Crystal record: Hf2SnSe5Te (P3m1)

Hf2SnSe5Te was derived from Hf2TiSe5Te (P3m1; itself made from HfSe2 by substitution) by replacing Ti by Sn.

Method
The geometry is from r2SCAN+rVV10 (our DFT code, 500 eV cutoff) under symmetry constraints. Values from rVV10 (our DFT code) follow a separate relaxation.

Computing times, on virtual CPUs of a shared AMD EPYC server
Method | k-points | One run
r2SCAN+rVV10 (our DFT code) | 9×9×2 | 85 s on 1 CPU
rVV10 (our DFT code) | 9×9×2 | 54 s on 1 CPU
MS-PBEl (VASP) | 9×9×2 | not given
SCAN (VASP) | 9×9×2 | not given
HSE06 (our DFT code) | 9×9×2 | 79 s on 8 CPUs
One run is the wall time to compute the 9-atom cell from scratch, at fixed geometry with those k-points, plus any analysis of its bands, orbitals and charges, which differs between methods.

The density of states is a broadened average over interpolated bands, and can be 20% or more from the value at the Fermi level itself.

Structure
data_Hf2SnSe5Te
_symmetry_space_group_name_H-M 'P3m1'
_symmetry_Int_Tables_number 156
_cell_length_a 3.808
_cell_length_b 3.808
_cell_length_c 19.001
_cell_angle_alpha 90
_cell_angle_beta 90
_cell_angle_gamma 120
loop_
_atom_site_label
_atom_site_fract_x
_atom_site_fract_y
_atom_site_fract_z
Sn1 0 0 0.6654
Se1 0.6667 0.3333 0.2575
Se2 0.6667 0.3333 0.5822
Se3 0.3333 0.6667 0.4191
Se4 0.6667 0.3333 0.9115
Se5 0.3333 0.6667 0.7487
Te1 0.3333 0.6667 0.0874
Hf1 0 0 0.9896
Hf2 0 0 0.3385

Properties
Property | r2SCAN+rVV10 | rVV10
Formation energy (eV/atom) | −1.078 | −0.860
Volume per atom (Å³) | 26.52 | 27.23
Bulk modulus (GPa) | n/a | 33
Density of states at E_F (states/eV per atom) | 0.08 | 0.11
Shear modulus (GPa) | n/a | 19
Highest phonon at Γ (cm⁻¹) | 259 | 239

It has no band gap in r2SCAN+rVV10, and the states at the Fermi level are mainly Hf d and Se p. It has none in HSE06 either.

Stability
At 0 K, r2SCAN+rVV10 finds no imaginary vibration at the zone centre.